Relaxed structures: Co4Ni5Pt

In Co4Ni5Pt, every Co atom was replaced by Fe, Ru or Ir. Each began in the structure of Co4Ni5Pt, and the atoms and the lattice relaxed within its symmetry.

Fe4Ni5Pt (Amm2), spin-polarized, relaxed in r2SCAN:
{"group": "Amm2", "cell": {"a": 3.595, "b": 3.597, "c": 17.925}, "sites": [["Fe", "2a", 0, 0, 0.4043], ["Fe", "2a", 0, 0, 0.5985], ["Fe", "2b", 0.5, 0, 0.0992], ["Fe", "2b", 0.5, 0, 0.9044], ["Ni", "2a", 0, 0, 0.0018], ["Ni", "2a", 0, 0, 0.1961], ["Ni", "2b", 0.5, 0, 0.2993], ["Ni", "2b", 0.5, 0, 0.5016], ["Ni", "2b", 0.5, 0, 0.6961], ["Pt", "2a", 0, 0, 0.7987]]}

Ru4Ni5Pt (Amm2), relaxed in r2SCAN:
{"group": "Amm2", "cell": {"a": 3.661, "b": 3.66, "c": 18.259}, "sites": [["Ni", "2a", 0, 0, 0.8031], ["Ni", "2a", 0, 0, 0.9983], ["Ni", "2b", 0.5, 0, 0.3031], ["Ni", "2b", 0.5, 0, 0.4991], ["Ni", "2b", 0.5, 0, 0.7005], ["Pt", "2a", 0, 0, 0.2035], ["Ru", "2a", 0, 0, 0.3993], ["Ru", "2a", 0, 0, 0.5969], ["Ru", "2b", 0.5, 0, 0.0972], ["Ru", "2b", 0.5, 0, 0.8989]]}

Ir4Ni5Pt (Amm2), spin-polarized, relaxed in r2SCAN (doubtful):
{"group": "Amm2", "cell": {"a": 3.746, "b": 3.747, "c": 17.959}, "sites": [["Ir", "2a", 0, 0, 0.4036], ["Ir", "2a", 0, 0, 0.6004], ["Ir", "2b", 0.5, 0, 0.1004], ["Ir", "2b", 0.5, 0, 0.9039], ["Ni", "2a", 0, 0, 0.0014], ["Ni", "2a", 0, 0, 0.1975], ["Ni", "2b", 0.5, 0, 0.2986], ["Ni", "2b", 0.5, 0, 0.5014], ["Ni", "2b", 0.5, 0, 0.6975], ["Pt", "2a", 0, 0, 0.7952]]}

Ru4Ni5Pt (Amm2), held on the lattice of Co4Ni5Pt, relaxed in PBEsol:
{"group": "Amm2", "cell": {"a": 3.508, "b": 3.506, "c": 17.772}, "sites": [["Ni", "2a", 0, 0, 0.8023], ["Ni", "2a", 0, 0, 0.9981], ["Ni", "2b", 0.5, 0, 0.3023], ["Ni", "2b", 0.5, 0, 0.4989], ["Ni", "2b", 0.5, 0, 0.7019], ["Pt", "2a", 0, 0, 0.2037], ["Ru", "2a", 0, 0, 0.3994], ["Ru", "2a", 0, 0, 0.5971], ["Ru", "2b", 0.5, 0, 0.0973], ["Ru", "2b", 0.5, 0, 0.8989]]}

Ru4Ni5Pt (Amm2), held on the lattice of Co4Ni5Pt, relaxed in r2SCAN:
{"group": "Amm2", "cell": {"a": 3.514, "b": 3.519, "c": 18.041}, "sites": [["Ni", "2a", 0, 0, 0.0019], ["Ni", "2a", 0, 0, 0.1976], ["Ni", "2b", 0.5, 0, 0.2979], ["Ni", "2b", 0.5, 0, 0.5011], ["Ni", "2b", 0.5, 0, 0.6975], ["Pt", "2a", 0, 0, 0.7961], ["Ru", "2a", 0, 0, 0.4031], ["Ru", "2a", 0, 0, 0.6007], ["Ru", "2b", 0.5, 0, 0.1011], ["Ru", "2b", 0.5, 0, 0.9029]]}
